Ag6PBi (P-6m2)

Ag6PBi was derived from Na6AsBi (P-6m2; itself made from Na3Bi by substitution) by replacing As by P, then replacing Na by Li, then replacing Li by Ag.

Method
PBE: plane-wave DFT (VASP), gave the structure
PET-MAD-S 1.6: machine-learned potential, relaxed for itself

Computing times, on virtual CPUs of a shared server
Method | k-points | One run
PBE (VASP) | 8×8×4 | 2.7 min on 1 CPU
PET-MAD-S 1.6 | n/a | under 1 s on 1 CPU
One run is the wall time to compute the 8-atom cell from scratch, at fixed geometry with those k-points, plus any analysis of its bands, orbitals and charges, which differs between methods.

A machine-learned potential finds that this structure, once disturbed, distorts and gains at least 94 meV per atom. The density of states is a broadened average over interpolated bands, and can be 20% or more from the value at the Fermi level itself. In a related crystal, the density of states at E_F still moved on a denser k-mesh. The formation energy's elemental references include orthorhombic P.

Structure
The crystal is hexagonal (P-6m2). Its primitive cell in JSON:
{"lattice_angstrom": [[-2.3771, 4.1172, 0.0], [-2.3771, -4.1172, 0.0], [0.0, 0.0, 8.4944]], "species": ["Ag", "Ag", "Ag", "Ag", "Ag", "Ag", "P", "Bi"], "fractional": [[0.3333, 0.6667, 0.6945], [0.6667, 0.3333, 0.1608], [0.0, 0.0, 0.0], [0.0, 0.0, 0.5], [0.3333, 0.6667, 0.3055], [0.6667, 0.3333, 0.8392], [0.3333, 0.6667, 0.0], [0.6667, 0.3333, 0.5]]}

Properties
Property | PBE | PET-MAD-S 1.6
Formation energy (eV/atom) | 0.202 | 0.213
Volume per atom (Å³) | 20.78 | 20.30
Density of states at E_F (states/eV per atom) | 0.22 | n/a

It has no band gap in PBE.

Stability
At 0 K, PET-MAD-S 1.6 finds it unstable, with imaginary vibration at the zone centre (down to 64i cm⁻¹). In PBE it is unstable against its elements.